Trigonal WTiMo2Te8 from first principles

The starting structure is that of MoTe2 (P6_3/mmc), with 1/4 of the Mo replaced by Ti and 1/4 of the Mo replaced by W in one ordered arrangement.

The geometry is from rev-vdW-DF2 (VASP, 500 eV cutoff) under symmetry constraints. Single-point runs followed with r2SCAN (VASP).

Computing times, on virtual CPUs of a shared server
Method | k-points | One run
rev-vdW-DF2 (VASP) | 10×10×1 | 4.8 min on 16 CPUs
r2SCAN (VASP) | 10×10×1 | 20 min on 4 CPUs
HSE06 (VASP) | 5×5×1 | 6.6 min on 16 CPUs
One run is the wall time to compute the 12-atom cell from scratch, at fixed geometry with those k-points, plus any analysis of its bands, orbitals and charges, which differs between methods.

The density of states is a broadened average over interpolated bands, and can be 20% or more from the value at the Fermi level itself.

Property | Method and value
Formation energy (eV/atom) | rev-vdW-DF2 gives −0.283
Volume per atom (Å³) | rev-vdW-DF2 gives 25.75
Density of states within 0.4 eV of E_F (states/eV per atom) | rev-vdW-DF2 gives 0.30, r2SCAN gives 0.24

It has no band gap in rev-vdW-DF2, and the states at the Fermi level are mainly Ti d and Te p.

The crystal is trigonal (P3m1). Its primitive cell in fractional coordinates:
a, b, c = 3.572, 3.572, 27.968 Å; α, β, γ = 90°, 90°, 120°
Ti 0.6667 0.3333 0.3754
Mo 0.6667 0.3333 0.8747
Mo 0.3333 0.6667 0.6252
Te 0.6667 0.3333 0.6896
Te 0.3333 0.6667 0.9391
Te 0.3333 0.6667 0.8103
Te 0.6667 0.3333 0.5608
Te 0.6667 0.3333 0.1894
Te 0.3333 0.6667 0.4409
Te 0.3333 0.6667 0.3098
Te 0.6667 0.3333 0.0601
W 0.3333 0.6667 0.1248